Relaxed structures: ScGa2AlO6

In ScGa2AlO6, one Al atom in 4 was replaced by Ge or Sn. All runs used one cell of 40 atoms, in which the atoms and the lattice relaxed.

Ge substituting for Al in ScGa2AlO6 (R3), 1 in 4, relaxed in PBEsol:
{"group": "R3", "cell": {"a": 10.094, "c": 13.645}, "sites": [["Al", "9b", 0.0005, 0.4997, 0.8496], ["Ga", "3a", 0, 0, 0.1469], ["Ga", "3a", 0, 0, 0.3562], ["Ga", "9b", 0.0053, 0.5032, 0.1472], ["Ga", "9b", 0.1662, 0.3348, 0.6918], ["Ge", "3a", 0, 0, 0.8525], ["O", "9b", 0.0021, 0.3498, 0.7554], ["O", "9b", 0.007, 0.1888, 0.5814], ["O", "9b", 0.008, 0.6893, 0.5794], ["O", "9b", 0.0159, 0.8322, 0.0868], ["O", "9b", 0.0174, 0.1586, 0.2488], ["O", "9b", 0.1566, 0.1566, 0.7514], ["O", "9b", 0.1723, 0.6856, 0.0871], ["O", "9b", 0.1773, 0.4859, 0.5845], ["Sc", "3a", 0, 0, 0.6373], ["Sc", "9b", 0.1668, 0.829, 0.9723]]}

Sn substituting for Al in ScGa2AlO6 (R3), 1 in 4, relaxed in PBEsol:
{"group": "R3", "cell": {"a": 10.16, "c": 13.751}, "sites": [["Al", "9b", 0.0013, 0.5001, 0.8496], ["Ga", "3a", 0, 0, 0.1468], ["Ga", "3a", 0, 0, 0.3556], ["Ga", "9b", 0.0107, 0.5055, 0.1481], ["Ga", "9b", 0.1648, 0.3352, 0.6938], ["O", "9b", 0.0008, 0.3498, 0.7562], ["O", "9b", 0.0038, 0.1837, 0.5796], ["O", "9b", 0.008, 0.6876, 0.577], ["O", "9b", 0.0163, 0.833, 0.086], ["O", "9b", 0.018, 0.1583, 0.2484], ["O", "9b", 0.1618, 0.159, 0.7489], ["O", "9b", 0.1646, 0.4719, 0.5881], ["O", "9b", 0.1734, 0.6857, 0.0863], ["Sc", "3a", 0, 0, 0.6352], ["Sc", "9b", 0.1671, 0.8249, 0.9737], ["Sn", "3a", 0, 0, 0.8548]]}
